Tetragonal HfTa2NbC4 from first principles

HfTa2NbC4 was derived from HfTa2TiC4 (P4mm; itself made from HfC by substitution) by replacing Ti by Nb.

The geometry is from PBEsol (420 eV cutoff) under symmetry constraints. Values from the machine-learned potential PET-OMat-S and r2SCAN follow a separate relaxation.

Computing times, on virtual CPUs of a shared Intel Xeon (Granite Rapids) server
Method | k-points | One run
PBEsol | 12×12×4 | 76 s on 1 CPU
r2SCAN | 12×12×4 | 58 s on 1 CPU
PET-OMat-S | n/a | 1 s on 1 CPU
One run is the wall time to compute the 8-atom cell from scratch, at fixed geometry with those k-points, plus any analysis of its bands, orbitals and charges, which differs between methods.

The formation energy's elemental references include diamond-cubic C. The resistivity is only the part that phonons cause in a perfect, ordered crystal, by the Boltzmann equation with harmonic phonons and no thermal expansion. In tests, half of 39 compounds measured 1.2 to 2 times PBEsol's, in part from their defects. A third measured more, carbides often several times as much, and a few somewhat less. Spin-orbit coupling is left out, and can matter with Hf or Ta: in tests with Ta, W, Re, Ir and Pt, leaving it out put the resistivity 4 to 36% low. The mean over directions is the inverse of the mean conductivity, and is near a polycrystal's value.

Property | Method and value
Formation energy (eV/atom) | PBEsol gives −0.758, PET-OMat-S gives −0.715, r2SCAN gives −0.835
Volume per atom (Å³) | PBEsol gives 11.24, PET-OMat-S gives 11.57, r2SCAN gives 11.45
Resistivity from phonons at 300 K (mean over directions), in μΩ cm | PBEsol gives 23.0
Bulk modulus (GPa) | PBEsol gives 313, PET-OMat-S gives 284, r2SCAN gives 307

It has no band gap in PBEsol, and the states at the Fermi level are mainly Ta d, C p and Nb d.

At 0 K, PBEsol finds no imaginary vibration in a supercell of 144 atoms.

The crystal is tetragonal (P4mm). Its primitive cell in POSCAR format:
HfTa2NbC4
1.0
3.1665 0 0
0 3.1665 0
0 0 8.9682
C Nb Hf Ta
4 1 1 2
Direct
0 0 0.2476
0.5 0.5 0.5036
0 0 0.7514
0.5 0.5 0.9965
0 0 0.5012
0.5 0.5 0.2514
0 0 0.0001
0.5 0.5 0.7481